Relaxed structures: Rb

Biaxial strain was applied to pure Rb in the (111) plane. Positive strain is tensile. The atoms and the rest of the lattice relaxed, so that the only stress is the imposed one.

Rb (Im-3m), relaxed in vdW-DF-cx (SIESTA):
{"group": "Im-3m", "cell": {"a": 5.251}, "sites": [["Rb", "2a", 0, 0, 0]]}

Rb (Im-3m), +0.8% biaxial strain in the (111) plane, relaxed in PBEsol (our DFT code):
{"group": "R-3m", "cell": {"a": 7.944, "c": 4.8}, "sites": [["Rb", "3a", 0, 0, 0]]}

Rb (Im-3m), +0.8% biaxial strain in the (111) plane, relaxed in r2SCAN (our DFT code):
{"group": "R-3m", "cell": {"a": 8.194, "c": 4.95}, "sites": [["Rb", "3a", 0, 0, 0]]}

Rb (Im-3m), +0.8% biaxial strain in the (111) plane, relaxed in vdW-DF-cx (SIESTA):
{"group": "R-3m", "cell": {"a": 7.486, "c": 4.508}, "sites": [["Rb", "3a", 0, 0, 0]]}

Rb (Im-3m), +1.6% biaxial strain in the (111) plane, relaxed in PBEsol (our DFT code):
{"group": "R-3m", "cell": {"a": 8.007, "c": 4.775}, "sites": [["Rb", "3a", 0, 0, 0]]}

Rb (Im-3m), +1.6% biaxial strain in the (111) plane, relaxed in r2SCAN (our DFT code):
{"group": "R-3m", "cell": {"a": 8.259, "c": 4.924}, "sites": [["Rb", "3a", 0, 0, 0]]}

Rb (Im-3m), +1.6% biaxial strain in the (111) plane, relaxed in vdW-DF-cx (SIESTA):
{"group": "R-3m", "cell": {"a": 7.545, "c": 4.484}, "sites": [["Rb", "3a", 0, 0, 0]]}

Rb (Im-3m), +2.4% biaxial strain in the (111) plane, relaxed in PBEsol (our DFT code):
{"group": "R-3m", "cell": {"a": 8.07, "c": 4.752}, "sites": [["Rb", "3a", 0, 0, 0]]}

Rb (Im-3m), +2.4% biaxial strain in the (111) plane, relaxed in r2SCAN (our DFT code):
{"group": "R-3m", "cell": {"a": 8.324, "c": 4.9}, "sites": [["Rb", "3a", 0, 0, 0]]}

Rb (Im-3m), +2.4% biaxial strain in the (111) plane, relaxed in vdW-DF-cx (SIESTA):
{"group": "R-3m", "cell": {"a": 7.604, "c": 4.448}, "sites": [["Rb", "3a", 0, 0, 0]]}

Rb (Im-3m), +2.4% biaxial strain in the (111) plane, other dimensions held, relaxed in PBEsol (our DFT code):
{"group": "R-3m", "cell": {"a": 8.07, "c": 4.826}, "sites": [["Rb", "3a", 0, 0, 0]]}

Rb (Im-3m), +2.4% biaxial strain in the (111) plane, other dimensions held, relaxed in r2SCAN (our DFT code):
{"group": "R-3m", "cell": {"a": 8.324, "c": 4.978}, "sites": [["Rb", "3a", 0, 0, 0]]}
